Relaxed structures: KSbS2

One point defect at a time was put into KSbS2: Sb vacancy; S-on-Sb antisite. The perfect cell has 32 atoms. Its lattice was held, and the atoms relaxed.

KSbS2 (C2/c), relaxed in PBE (VASP):
{"group": "C2/c", "cell": {"a": 8.87, "b": 9.474, "c": 6.977, "beta": 121.69}, "sites": [["K", "4e", 0, 0.1427, 0.75], ["S", "8f", 0.2037, 0.4233, 0.7203], ["Sb", "4e", 0, 0.4149, 0.25]]}

A neutral Sb vacancy in KSbS2 (C2/c), 32-atom cell, relaxed in PBE (VASP):
31
Lattice="0 9.4744 0 -8.1017 -4.7372 5.9342 1.5357 0 11.8733" pbc="T T T"
K -0.75 1.216 1.491
Sb -1.153 5.505 1.466
S -5.328 0.685 4.214
S -0.977 5.378 4.164
Sb -2.627 3.539 4.432
K -2.641 -1.247 4.49
S -1.146 1.648 4.587
S -5.023 6.326 5.532
S -2.595 3.787 7.137
S -7.243 -0.65 7.169
K -0.052 6.069 7.303
K -4.531 1.107 7.409
Sb -4.604 5.118 7.506
S -1.84 -0.699 7.659
Sb 0.171 0.765 7.689
S -6.431 3.679 7.821
S -4 6.265 9.499
K -6.538 -1.405 10.325
Sb -1.922 -0.912 10.272
S -0.036 0.795 10.262
K -2.063 3.437 10.312
S 0.482 5.569 10.504
S -3.815 0.604 10.568
K -3.816 5.976 13.042
S -1.859 -0.903 13.187
Sb -3.784 0.599 13.336
S -6.187 3.919 13.298
S -1.362 3.808 13.402
S -5.715 -0.887 13.476
Sb -5.751 -0.769 16.404
K -5.492 3.493 16.427

A neutral S-on-Sb antisite in KSbS2 (C2/c), 32-atom cell, spin-polarized, relaxed in PBE (VASP):
32
Lattice="0 9.4744 0 -8.1017 -4.7372 5.9342 1.5357 0 11.8733" pbc="T T T"
Sb -0.918 5.527 1.417
K -0.857 1.298 1.52
S -0.831 5.48 4.236
S -5.255 0.633 4.299
Sb -2.697 3.917 4.404
K -2.652 -1.34 4.484
S -4.614 5.467 4.492
S 0.015 0.808 4.676
S -7.103 -0.748 7.227
S -2.71 4.053 7.184
Sb -4.735 5.473 7.168
K -4.582 1.369 7.446
S -6.524 3.896 7.355
K -0.151 6.107 7.393
S -2.023 -0.684 7.656
Sb 0.002 0.735 7.672
S -4.748 5.546 10.164
S -0.118 0.729 10.348
K -6.417 -1.176 10.387
Sb -2.036 -0.82 10.436
K -2.081 3.397 10.356
S -6.417 4.415 10.387
S 0.523 5.37 10.541
S -3.902 0.742 10.604
S -1.906 -0.754 13.216
K -3.875 6.036 13.319
Sb -3.815 0.79 13.422
S -6.31 3.896 13.419
S -5.731 -0.748 13.547
S -1.29 3.983 13.497
Sb -5.649 -0.888 16.324
K -5.649 3.285 16.324
